Relaxed structures: Bi3Se4

One point defect at a time was put into Bi3Se4: Bi-on-Se antisite (3-fold site); Se vacancy (6-fold site); N interstitial. The perfect cell has 28 atoms. Its lattice was held, and the atoms relaxed.

A neutral Bi-on-Se antisite (3-fold site) in Bi3Se4 (R-3m), 28-atom cell, relaxed in r2SCAN+D3(BJ):
{"group": "R3m", "cell": {"a": 8.636, "c": 37.854}, "sites": [["Bi", "3a", 0, 0, 0.0009], ["Bi", "3a", 0, 0, 0.1431], ["Bi", "3a", 0, 0, 0.4285], ["Bi", "3a", 0, 0, 0.5736], ["Bi", "9b", 0.002, 0.501, 0.5718], ["Bi", "9b", 0.1668, 0.3336, 0.7624], ["Bi", "9b", 0.167, 0.334, 0.3325], ["Se", "3a", 0, 0, 0.2881], ["Se", "3a", 0, 0, 0.7045], ["Se", "3a", 0, 0, 0.8679], ["Se", "9b", 0.1668, 0.3335, 0.4646], ["Se", "9b", 0.1687, 0.3374, 0.0417], ["Se", "9b", 0.1695, 0.3391, 0.2022], ["Se", "9b", 0.1702, 0.3405, 0.6226]]}

A neutral Bi-on-Se antisite (3-fold site) in Bi3Se4 (R-3m), 28-atom cell, relaxed in PBE+D3(BJ):
{"group": "R3m", "cell": {"a": 8.647, "c": 36.743}, "sites": [["Bi", "3a", 0, 0, 0.4273], ["Bi", "3a", 0, 0, 0.5699], ["Bi", "3a", 0, 0, 0.8554], ["Bi", "3a", 0, 0, 0.9987], ["Bi", "9b", 0.0002, 0.5001, 0.0009], ["Bi", "9b", 0.1678, 0.3356, 0.9037], ["Bi", "9b", 0.1679, 0.3357, 0.7629], ["Se", "3a", 0, 0, 0.1353], ["Se", "3a", 0, 0, 0.2939], ["Se", "3a", 0, 0, 0.7128], ["Se", "9b", 0.0018, 0.5009, 0.8657], ["Se", "9b", 0.0053, 0.5026, 0.2903], ["Se", "9b", 0.0067, 0.5034, 0.134], ["Se", "9b", 0.008, 0.504, 0.7115]]}

A neutral Se vacancy (6-fold site) in Bi3Se4 (R-3m), 28-atom cell, relaxed in r2SCAN+D3(BJ):
27
Lattice="8.6362 0 0 4.3181 -7.4792 0 -4.3181 2.4931 -12.6181" pbc="T T T"
Bi 4.322 -4.971 -12.601
Bi 6.462 -1.264 -12.601
Bi 0.368 -0.217 -11.243
Se 2.251 -3.885 -10.966
Se 6.469 -3.739 -11.011
Se 4.486 -0.014 -10.966
Bi -1.9 1.093 -9.336
Bi 4.37 -2.527 -9.057
Bi 0.057 -2.576 -8.912
Bi 2.256 1.233 -8.912
Se 4.425 -5.001 -7.639
Se 8.716 -5.036 -7.581
Se 2.224 -1.288 -7.559
Se 6.54 -1.338 -7.639
Se 2.238 -3.689 -5.054
Se 6.46 -3.734 -5.088
Se 0.081 -0.051 -5.068
Se 4.31 -0.1 -5.054
Bi 4.342 -2.511 -3.676
Bi 6.509 -6.242 -3.634
Bi 8.657 -2.522 -3.634
Bi 10.837 -6.261 -3.511
Se 8.7 -5.027 -1.886
Se 4.282 -5.135 -1.724
Se 2.115 -1.225 -1.699
Se 6.585 -1.147 -1.724
Bi 0.022 -0.017 -0.116

A neutral Se vacancy (6-fold site) in Bi3Se4 (R-3m), 28-atom cell, relaxed in PBE+D3(BJ):
27
Lattice="8.6471 0 0 4.3236 -7.4886 0 -4.3236 2.4962 -12.2477" pbc="T T T"
Bi 4.331 -4.982 -12.245
Bi 6.476 -1.266 -12.245
Bi 0.44 -0.259 -10.946
Se 2.221 -3.855 -10.621
Se 6.496 -3.755 -10.637
Se 4.446 -0.002 -10.621
Bi -1.924 1.106 -8.999
Bi 4.356 -2.519 -8.726
Bi 0.057 -2.564 -8.616
Bi 2.245 1.226 -8.616
Se 8.773 -5.069 -7.279
Se 4.401 -5.005 -7.306
Se 6.531 -1.316 -7.306
Se 2.22 -1.286 -7.218
Se 6.493 -3.753 -5.059
Se 2.235 -3.707 -5.011
Se 4.324 -0.088 -5.011
Se 0.07 -0.045 -5.02
Bi 6.523 -6.246 -3.58
Bi 4.366 -2.525 -3.598
Bi 8.667 -2.533 -3.58
Bi 10.85 -6.269 -3.469
Se 8.7 -5.027 -1.823
Se 4.296 -5.107 -1.693
Se 2.143 -1.242 -1.684
Se 6.567 -1.173 -1.693
Bi 0.025 -0.019 -0.066

A neutral N interstitial in Bi3Se4 (R-3m), 28-atom cell, relaxed in r2SCAN+D3(BJ):
29
Lattice="8.6362 0 0 4.3181 -7.4792 0 -4.3181 2.4931 -12.6181" pbc="T T T"
Bi 8.577 -4.902 -12.592
Bi 2.066 -1.165 -12.581
Bi 4.238 -4.935 -12.469
Se 4.304 0.043 -10.996
Se 2.03 -3.629 -10.9
Se 6.48 -3.616 -10.944
Se -0.09 -0.015 -10.929
Bi 2.171 1.3 -9.085
Bi 4.292 -2.396 -9.019
Bi -2.191 1.323 -9.015
Bi -0.051 -2.425 -8.949
Se 4.368 -4.969 -7.716
Se 2.17 -1.121 -7.656
Se 8.606 -4.932 -7.613
Se 6.4 -1.155 -7.601
Se 2.613 -3.723 -5.396
Se 6.424 -3.703 -4.983
Se 4.231 0.067 -4.972
Se 0.015 -0.181 -4.943
N 9.901 -3.979 -4.155
Bi 4.352 -2.461 -3.68
Bi 6.319 -6.315 -3.621
Bi 10.528 -5.996 -3.571
Bi 8.472 -2.524 -3.424
Se 4.273 -4.91 -1.607
Se 2.112 -1.156 -1.56
Se 8.512 -5.06 -1.466
Se 6.322 -1.063 -1.461
Bi 10.736 -3.69 -0.008

A neutral N interstitial in Bi3Se4 (R-3m), 28-atom cell, relaxed in PBE+D3(BJ):
29
Lattice="8.6471 0 0 4.3236 -7.4886 0 -4.3236 2.4962 -12.2477" pbc="T T T"
Bi 8.597 -4.91 -12.232
Bi 2.071 -1.161 -12.207
Bi 4.224 -4.939 -12.088
Se 6.49 -3.63 -10.598
Se -0.11 -0.02 -10.573
Se 4.325 0.041 -10.647
Se 2.033 -3.632 -10.536
Bi 2.182 1.281 -8.778
Bi 4.305 -2.417 -8.706
Bi -2.202 1.317 -8.699
Bi -0.055 -2.429 -8.63
Se 4.391 -4.992 -7.393
Se 8.616 -4.948 -7.28
Se 6.413 -1.164 -7.252
Se 2.173 -1.146 -7.313
Se 2.584 -3.745 -5.309
Se 6.434 -3.702 -4.96
Se 4.253 0.064 -4.955
Se -0.021 -0.121 -4.897
N 9.93 -3.971 -3.999
Bi 6.356 -6.278 -3.573
Bi 4.357 -2.443 -3.61
Bi 10.598 -6.044 -3.513
Bi 8.459 -2.5 -3.348
Se 4.289 -4.923 -1.619
Se 2.13 -1.166 -1.574
Se 8.468 -5.056 -1.453
Se 6.32 -1.042 -1.469
Bi 10.744 -3.707 -0.039
